Relaxed structures: In7Te10

In In7Te10, one Te atom in 20 (site 3 of 5) was replaced by Al, Ga or Mo. All runs used one cell of 34 atoms, in which the atoms and the lattice relaxed.

Al substituting for Te (site 3 of 5) in In7Te10 (R32), 1 in 20, spin-polarized, relaxed in r2SCAN:
{"group": "C2", "cell": {"a": 15.489, "b": 15.319, "c": 10.951, "beta": 90.73}, "sites": [["Al", "2b", 0, 0.3239, 0.5], ["In", "4c", 0.0387, 0.2108, 0.323], ["In", "4c", 0.0454, 0.7114, 0.8364], ["In", "4c", 0.0742, 0.9856, 0.928], ["In", "4c", 0.1321, 0.5234, 0.0764], ["In", "4c", 0.198, 0.1289, 0.6151], ["In", "4c", 0.2422, 0.0841, 0.2446], ["In", "4c", 0.2457, 0.8479, 0.6619], ["Te", "2a", 0, 0.4155, 0], ["Te", "4c", 0.0689, 0.8742, 0.7175], ["Te", "4c", 0.0907, 0.5875, 0.6677], ["Te", "4c", 0.1021, 0.1544, 0.8316], ["Te", "4c", 0.1137, 0.0439, 0.4169], ["Te", "4c", 0.1271, 0.7088, 0.0723], ["Te", "4c", 0.1631, 0.5112, 0.3329], ["Te", "4c", 0.1766, 0.246, 0.1522], ["Te", "4c", 0.2037, 0.3103, 0.5756], ["Te", "4c", 0.2303, 0.9521, 0.062]]}

Al substituting for Te (site 3 of 5) in In7Te10 (R32), 1 in 20, spin-polarized, relaxed in PBEsol:
{"group": "C2", "cell": {"a": 15.196, "b": 14.753, "c": 10.711, "beta": 91.16}, "sites": [["Al", "2b", 0, 0.3429, 0.5], ["In", "4c", 0.0383, 0.221, 0.3213], ["In", "4c", 0.0415, 0.7084, 0.8303], ["In", "4c", 0.0738, 0.9823, 0.9263], ["In", "4c", 0.1317, 0.5173, 0.0727], ["In", "4c", 0.1984, 0.1331, 0.6224], ["In", "4c", 0.2425, 0.8498, 0.657], ["In", "4c", 0.2429, 0.0785, 0.2499], ["Te", "2a", 0, 0.4002, 0], ["Te", "4c", 0.0625, 0.876, 0.7045], ["Te", "4c", 0.0853, 0.575, 0.6627], ["Te", "4c", 0.1027, 0.1604, 0.8422], ["Te", "4c", 0.1084, 0.0463, 0.4223], ["Te", "4c", 0.1307, 0.7087, 0.0671], ["Te", "4c", 0.1576, 0.5138, 0.3357], ["Te", "4c", 0.1814, 0.2466, 0.1489], ["Te", "4c", 0.2025, 0.3205, 0.5846], ["Te", "4c", 0.23, 0.9408, 0.0649]]}

Ga substituting for Te (site 3 of 5) in In7Te10 (R32), 1 in 20, relaxed in r2SCAN:
34
Lattice="7.6225 4.4493 6.3872 -7.5625 4.3533 6.3829 -0.0535 -8.8403 6.4107" pbc="T T T"
In -0.058 -0.075 1.442
Te -3.9 1.477 5.035
Te 0.822 -4.095 5.137
In 2.019 -1.546 5.167
In -2.367 -0.875 5.164
In 0.254 2.593 5.165
Te 3.091 2.655 5.216
Te 0.002 0.052 6.446
Te -2.965 -2.763 7.182
In 1.216 -4.526 7.904
In -4.206 1.133 7.935
In 3.197 3.347 7.99
Te -0.761 -6.32 8.89
Te -5.054 3.725 8.894
Ga -2.506 -0.687 9.049
Te 5.722 2.495 8.992
Te 1.17 -2.289 9.526
Te 1.367 2.217 9.701
Te 5.658 -2.503 10.31
Te -0.761 6.215 10.252
Te -5.233 -3.891 10.381
In 3.095 -3.354 11.19
In -4.155 -1.288 11.173
In 1.259 4.487 11.254
Te -3.017 3.233 12.568
Te -1.448 -4.405 12.783
Te 0.015 -0.003 12.763
Te 3.043 -2.664 13.966
In 0.21 -2.572 14.007
In -2.371 0.991 14.016
Te 0.753 4.158 14.021
Te -3.804 -1.45 14.061
In 1.884 1.584 14.183
In -0.155 -0.103 17.826

Ga substituting for Te (site 3 of 5) in In7Te10 (R32), 1 in 20, relaxed in PBEsol:
34
Lattice="7.3404 4.3527 6.2798 -7.2588 4.1547 6.3197 -0.1313 -8.5594 6.3361" pbc="T T T"
In -0.032 -0.129 1.434
Te 0.881 -3.962 4.929
Te -3.746 1.38 4.907
In 2.014 -1.402 5.032
In 0.102 2.556 5.016
In -2.293 -1.002 5.058
Te 2.921 2.602 5.051
Te -0.021 0.073 6.377
Te -2.756 -2.931 7.048
In 0.961 -4.275 7.726
In -3.787 0.987 7.842
In 3.026 3.138 7.847
Te -0.983 -6.102 8.695
Te -4.679 3.631 8.735
Te 5.548 2.257 8.814
Ga -2.051 -0.94 8.931
Te 0.818 -2.007 9.359
Te 1.212 2.008 9.585
Te -0.913 5.976 10.145
Te -5.019 -3.928 10.301
Te 5.379 -2.179 10.256
In 2.797 -3.107 11.064
In -3.745 -1.415 11.108
In 1.141 4.291 11.13
Te -0.065 0.023 12.546
Te -1.707 -4.205 12.583
Te -2.875 3.397 12.589
Te 2.827 -2.579 13.88
In 0.021 -2.494 13.871
In -2.327 1.079 13.933
Te 0.819 4.053 13.929
Te -3.738 -1.361 14.047
In 1.851 1.461 14.021
In -0.252 -0.102 17.612

Mo substituting for Te (site 3 of 5) in In7Te10 (R32), 1 in 20, spin-polarized, relaxed in r2SCAN:
{"group": "C2", "cell": {"a": 15.371, "b": 14.69, "c": 10.842, "beta": 91.83}, "sites": [["In", "4c", 0.0369, 0.6999, 0.8315], ["In", "4c", 0.0379, 0.2467, 0.347], ["In", "4c", 0.0695, 0.0002, 0.9208], ["In", "4c", 0.1334, 0.5036, 0.0753], ["In", "4c", 0.2135, 0.1355, 0.6172], ["In", "4c", 0.2231, 0.8399, 0.6494], ["In", "4c", 0.2391, 0.0711, 0.2515], ["Mo", "2b", 0, 0.4052, 0.5], ["Te", "2a", 0, 0.3909, 0], ["Te", "4c", 0.0505, 0.8735, 0.7199], ["Te", "4c", 0.0878, 0.5696, 0.6598], ["Te", "4c", 0.1043, 0.1721, 0.8159], ["Te", "4c", 0.1084, 0.0599, 0.4278], ["Te", "4c", 0.1307, 0.6953, 0.0648], ["Te", "4c", 0.1604, 0.4924, 0.3382], ["Te", "4c", 0.1822, 0.2447, 0.1669], ["Te", "4c", 0.2138, 0.8056, 0.4009], ["Te", "4c", 0.2223, 0.942, 0.0582]]}

Mo substituting for Te (site 3 of 5) in In7Te10 (R32), 1 in 20, spin-polarized, relaxed in PBEsol:
{"group": "C2", "cell": {"a": 15.091, "b": 14.242, "c": 10.618, "beta": 92.01}, "sites": [["In", "4c", 0.0329, 0.7, 0.829], ["In", "4c", 0.0347, 0.257, 0.348], ["In", "4c", 0.0686, 0.0029, 0.9177], ["In", "4c", 0.1319, 0.4981, 0.0769], ["In", "4c", 0.2184, 0.1374, 0.619], ["In", "4c", 0.2203, 0.8403, 0.6457], ["In", "4c", 0.236, 0.0628, 0.253], ["Mo", "2b", 0, 0.4208, 0.5], ["Te", "2a", 0, 0.3778, 0], ["Te", "4c", 0.0444, 0.8773, 0.71], ["Te", "4c", 0.0861, 0.5605, 0.6591], ["Te", "4c", 0.1034, 0.0619, 0.4326], ["Te", "4c", 0.1087, 0.1809, 0.8205], ["Te", "4c", 0.1361, 0.6948, 0.0615], ["Te", "4c", 0.1513, 0.4889, 0.3473], ["Te", "4c", 0.1828, 0.244, 0.1659], ["Te", "4c", 0.2045, 0.8118, 0.3911], ["Te", "4c", 0.2205, 0.9322, 0.0539]]}
